Relaxed structures: BeHg2Te3

Films of BeHg2Te3 with (100) faces were cut to different thicknesses. Each has the bulk's composition, and bare surfaces. Indices refer to the conventional cell of the ordered crystal (Cmc21). The in-plane lattice was held at the bulk's, and all atoms relaxed.

BeHg2Te3 (Cmc21), relaxed in HSE06:
{"group": "Cmc2_1", "cell": {"a": 13.173, "b": 7.622, "c": 7.213}, "sites": [["Be", "4a", 0, 0.3459, 0.0066], ["Hg", "8b", 0.1594, 0.1704, 0.501], ["Te", "4a", 0, 0.3681, 0.6618], ["Te", "8b", 0.1501, 0.1863, 0.1097]]}

The (100) surface of BeHg2Te3 (Cmc21), 6.5 Å film, relaxed in HSE06:
12
Lattice="7.6216 0.0009 0 -0.0008 7.2121 0 0 0 17.1565" pbc="T T F"
Te 5.418 0.831 6.428
Te 2.203 4.437 6.428
Hg 4.729 3.454 6.898
Hg 2.891 7.06 6.898
Be 6.406 0.197 8.578
Te 1.047 1.259 8.578
Be 1.215 3.802 8.578
Te 6.574 4.866 8.578
Hg 4.729 3.454 10.259
Hg 2.891 7.06 10.259
Te 5.418 0.831 10.728
Te 2.203 4.437 10.728

The (100) surface of BeHg2Te3 (Cmc21), 6.5 Å film, relaxed in PBEsol:
12
Lattice="7.5644 0.0003 0 -0.0014 7.1647 0 0 0 17.1565" pbc="T T F"
Te 5.389 0.823 6.435
Te 2.174 4.405 6.435
Hg 4.683 3.426 6.944
Hg 2.879 7.008 6.944
Be 6.353 0.196 8.578
Te 1.028 1.264 8.578
Be 1.211 3.779 8.578
Te 6.535 4.847 8.578
Hg 4.683 3.426 10.213
Hg 2.879 7.008 10.213
Te 5.389 0.823 10.722
Te 2.174 4.405 10.722

The (100) surface of BeHg2Te3 (Cmc21), 6.5 Å film, relaxed in r2SCAN:
12
Lattice="7.6397 0.0009 0 -0.0008 7.2358 0 0 0 17.1565" pbc="T T F"
Te 5.442 0.837 6.422
Te 2.197 4.455 6.422
Hg 4.719 3.456 6.917
Hg 2.919 7.074 6.917
Be 6.428 0.202 8.578
Te 1.054 1.27 8.578
Be 1.212 3.819 8.578
Te 6.585 4.889 8.578
Hg 4.719 3.456 10.239
Hg 2.919 7.074 10.239
Te 5.442 0.837 10.734
Te 2.197 4.455 10.734

The (100) surface of BeHg2Te3 (Cmc21), 13.1 Å film, relaxed in HSE06:
24
Lattice="7.6216 0.0009 0 -0.0008 7.2121 0 0 0 23.6893" pbc="T T F"
Te 5.368 0.772 6.405
Te 2.253 4.377 6.405
Hg 4.75 3.388 6.988
Hg 2.871 6.993 6.988
Be 6.425 0.112 8.486
Te 1.008 1.213 8.55
Be 1.197 3.717 8.486
Te 6.613 4.82 8.55
Te 5.22 0.855 10.494
Te 2.401 4.461 10.494
Hg 2.486 0.08 10.714
Hg 5.135 3.686 10.714
Hg 6.297 0.08 12.975
Hg 1.325 3.686 12.975
Te 1.409 0.855 13.195
Te 6.212 4.462 13.195
Te 4.819 1.214 15.14
Te 2.802 4.819 15.14
Be 2.614 0.112 15.203
Be 5.007 3.718 15.203
Hg 0.939 3.387 16.701
Hg 6.681 6.994 16.701
Te 1.558 0.771 17.285
Te 6.063 4.378 17.285

The (100) surface of BeHg2Te3 (Cmc21), 13.1 Å film, relaxed in PBEsol:
24
Lattice="7.5644 0.0003 0 -0.0014 7.1647 0 0 0 23.6893" pbc="T T F"
Te 5.331 0.765 6.446
Te 2.232 4.347 6.446
Hg 4.711 3.362 7.067
Hg 2.852 6.944 7.067
Be 6.373 0.11 8.518
Be 1.191 3.692 8.518
Te 0.99 1.216 8.585
Te 6.574 4.799 8.585
Te 5.187 0.848 10.512
Te 2.377 4.43 10.512
Hg 2.48 0.075 10.71
Hg 5.084 3.658 10.71
Hg 6.262 0.075 12.979
Hg 1.301 3.658 12.979
Te 1.404 0.848 13.177
Te 6.159 4.431 13.177
Te 4.772 1.217 15.105
Te 2.791 4.799 15.105
Be 2.591 0.109 15.171
Be 4.973 3.692 15.171
Hg 0.928 3.361 16.622
Hg 6.634 6.944 16.622
Te 1.549 0.764 17.244
Te 6.015 4.347 17.244

The (100) surface of BeHg2Te3 (Cmc21), 13.1 Å film, relaxed in r2SCAN:
24
Lattice="7.6397 0.0009 0 -0.0008 7.2358 0 0 0 23.6893" pbc="T T F"
Te 5.383 0.775 6.39
Te 2.256 4.392 6.39
Hg 4.75 3.392 7.006
Hg 2.889 7.009 7.006
Be 6.44 0.114 8.477
Te 1.01 1.222 8.548
Be 1.199 3.732 8.477
Te 6.629 4.841 8.548
Te 5.232 0.859 10.489
Te 2.408 4.477 10.489
Hg 2.493 0.079 10.714
Hg 5.147 3.697 10.714
Hg 6.312 0.079 12.975
Hg 1.327 3.697 12.975
Te 1.412 0.859 13.2
Te 6.227 4.477 13.2
Te 4.829 1.222 15.141
Te 2.81 4.84 15.141
Be 2.62 0.114 15.213
Be 5.019 3.732 15.213
Hg 0.93 3.391 16.684
Hg 6.709 7.01 16.684
Te 1.563 0.774 17.3
Te 6.076 4.393 17.3

The (100) surface of BeHg2Te3 (Cmc21), 19.6 Å film, relaxed in HSE06:
36
Lattice="7.6216 0.0009 0 -0.0008 7.2121 0 0 0 30.2221" pbc="T T F"
Te 5.37 0.753 6.38
Te 2.251 4.359 6.38
Hg 4.748 3.369 6.957
Hg 2.872 6.975 6.957
Be 6.423 0.095 8.464
Te 1.008 1.196 8.518
Be 1.198 3.7 8.464
Te 6.613 4.802 8.518
Te 5.232 0.832 10.481
Te 2.389 4.438 10.481
Hg 2.504 0.056 10.662
Hg 5.118 3.662 10.662
Hg 6.303 0.051 12.985
Hg 1.319 3.657 12.985
Te 1.408 0.832 13.146
Te 6.213 4.439 13.146
Be 2.642 0.082 15.111
Te 4.819 1.202 15.111
Be 4.979 3.688 15.111
Te 2.802 4.808 15.111
Te 1.408 0.832 17.076
Te 6.213 4.439 17.076
Hg 6.303 0.051 17.237
Hg 1.319 3.657 17.237
Hg 2.504 0.056 19.56
Hg 5.118 3.662 19.56
Te 5.232 0.832 19.741
Te 2.389 4.438 19.741
Te 1.008 1.196 21.705
Te 6.613 4.802 21.705
Be 6.423 0.095 21.758
Be 1.198 3.7 21.758
Hg 4.748 3.369 23.265
Hg 2.872 6.975 23.265
Te 5.37 0.753 23.843
Te 2.251 4.359 23.843

The (100) surface of BeHg2Te3 (Cmc21), 19.6 Å film, relaxed in PBEsol:
36
Lattice="7.5644 0.0003 0 -0.0014 7.1647 0 0 0 30.2221" pbc="T T F"
Te 5.332 0.749 6.448
Te 2.231 4.331 6.447
Hg 4.709 3.346 7.065
Hg 2.853 6.928 7.065
Be 6.371 0.095 8.522
Be 1.193 3.677 8.522
Te 0.989 1.202 8.581
Te 6.574 4.784 8.581
Te 5.197 0.829 10.525
Te 2.367 4.411 10.525
Hg 2.494 0.056 10.689
Hg 5.069 3.638 10.689
Hg 6.263 0.043 13.008
Hg 1.301 3.626 13.007
Te 1.401 0.821 13.161
Te 6.162 4.404 13.161
Be 2.627 0.071 15.111
Te 4.783 1.191 15.111
Be 4.937 3.653 15.111
Te 2.781 4.774 15.111
Te 1.401 0.821 17.061
Te 6.162 4.404 17.061
Hg 6.263 0.043 17.215
Hg 1.301 3.626 17.215
Hg 2.494 0.056 19.533
Hg 5.069 3.638 19.533
Te 5.197 0.829 19.697
Te 2.367 4.411 19.697
Te 0.989 1.202 21.641
Te 6.574 4.784 21.641
Be 6.371 0.095 21.7
Be 1.193 3.677 21.7
Hg 4.709 3.346 23.157
Hg 2.853 6.928 23.157
Te 5.332 0.749 23.775
Te 2.231 4.331 23.775

The (100) surface of BeHg2Te3 (Cmc21), 19.6 Å film, relaxed in r2SCAN:
36
Lattice="7.6397 0.0009 0 -0.0008 7.2358 0 0 0 30.2221" pbc="T T F"
Te 5.385 0.758 6.359
Te 2.254 4.376 6.359
Hg 4.748 3.375 6.969
Hg 2.89 6.992 6.969
Be 6.438 0.099 8.449
Be 1.202 3.716 8.449
Te 1.009 1.206 8.509
Te 6.63 4.824 8.509
Te 5.245 0.836 10.473
Te 2.394 4.453 10.473
Hg 2.513 0.055 10.651
Hg 5.126 3.673 10.651
Hg 6.315 0.046 12.984
Hg 1.324 3.664 12.984
Te 1.41 0.832 13.141
Te 6.229 4.451 13.141
Be 2.647 0.082 15.111
Te 4.828 1.208 15.111
Be 4.992 3.7 15.111
Te 2.811 4.826 15.111
Te 1.41 0.832 17.081
Te 6.229 4.451 17.081
Hg 6.315 0.046 17.238
Hg 1.324 3.664 17.238
Hg 2.513 0.055 19.572
Hg 5.126 3.673 19.572
Te 5.245 0.836 19.75
Te 2.394 4.453 19.75
Te 1.009 1.206 21.713
Te 6.63 4.824 21.713
Be 6.438 0.099 21.773
Be 1.202 3.716 21.773
Hg 4.748 3.375 23.254
Hg 2.89 6.992 23.254
Te 5.385 0.758 23.863
Te 2.254 4.376 23.863
